CaMg3Hf4Co6 (Pm)

This crystal was built from Mg2Hf2Pt3 (R3m) by replacing 25% of the Mg by Cd in an ordered pattern, then replacing Pt by Co, then replacing Cd by Ca.

Our DFT code relaxed the cell in r2SCAN, with our DFT code's soft PAW datasets, plane waves to 500 eV, Gaussian smearing of 0.1 eV. A copy was also relaxed with the hybrid HSE06 (our DFT code) and PBEsol (our DFT code).

Computing times, on virtual CPUs of a shared AMD EPYC server
Method | k-points | One run
r2SCAN (our DFT code) | 8×5×5 | 3.2 min on 2 CPUs
PBEsol (our DFT code) | 8×5×5 | 2 min on 2 CPUs
r2SCAN (our DFT code, second run) | 8×5×5 | 3.7 min on 4 CPUs
HISS (our DFT code) | 8×5×5 | 4 min on 12 CPUs
HSE06 (our DFT code) | 8×5×5 | 2.8 min on 16 CPUs
One run is the wall time to compute the 14-atom cell from scratch, at fixed geometry with those k-points, plus any analysis of its bands, orbitals and charges, which differs between methods.

The properties listed below are for a state with no moment on Co. HSE06 tends to make a metal's bands too wide and its moments too large, so a GGA is often nearer to measurement. The density of states is a broadened average over interpolated bands, and can be 20% or more from the value at the Fermi level itself. A review of the runs doubts the density of states, as the average over energy may be far from the value at the Fermi level itself, and can even change the other way.

Monoclinic, Pm (No. 6), with a = 7.272 Å, b = 4.374 Å, c = 7.681 Å, β = 110.1°
Ca 1a (0.027, 0, 0.005)
Mg 1b (0.988, 1/2, 0.497), 1a (0.490, 0, 0.492), 1b (0.472, 1/2, 0.999)
Hf 1b (0.716, 1/2, 0.738), 1a (0.720, 0, 0.242), 1a (0.250, 0, 0.725), 1b (0.255, 1/2, 0.283)
Co 1a (0.103, 0, 0.375), 1b (0.102, 1/2, 0.849), 1b (0.855, 1/2, 0.126), 1a (0.861, 0, 0.613), 1a (0.630, 0, 0.876), 1b (0.622, 1/2, 0.377)

Method | Formation energy (eV/atom) | Volume per atom (Å³) | Density of states within 0.4 eV of E_F (states/eV per atom)
r2SCAN | 0.126 | 16.39 | 0.70
HSE06 | 0.264 | 16.33 | 0.49
PBEsol | 0.009 | 16.11 | 0.74

It has no band gap in r2SCAN, and the states at the Fermi level are mainly Co d and Hf d. It has none in HISS or HSE06 either. VdW-DF2 in the program VASP disagrees on the formation energy, giving −0.153 eV/atom.

At 0 K, the machine-learned potential PET-OMat-S finds no imaginary vibration in a supercell of 28 atoms. In r2SCAN it is unstable against its elements.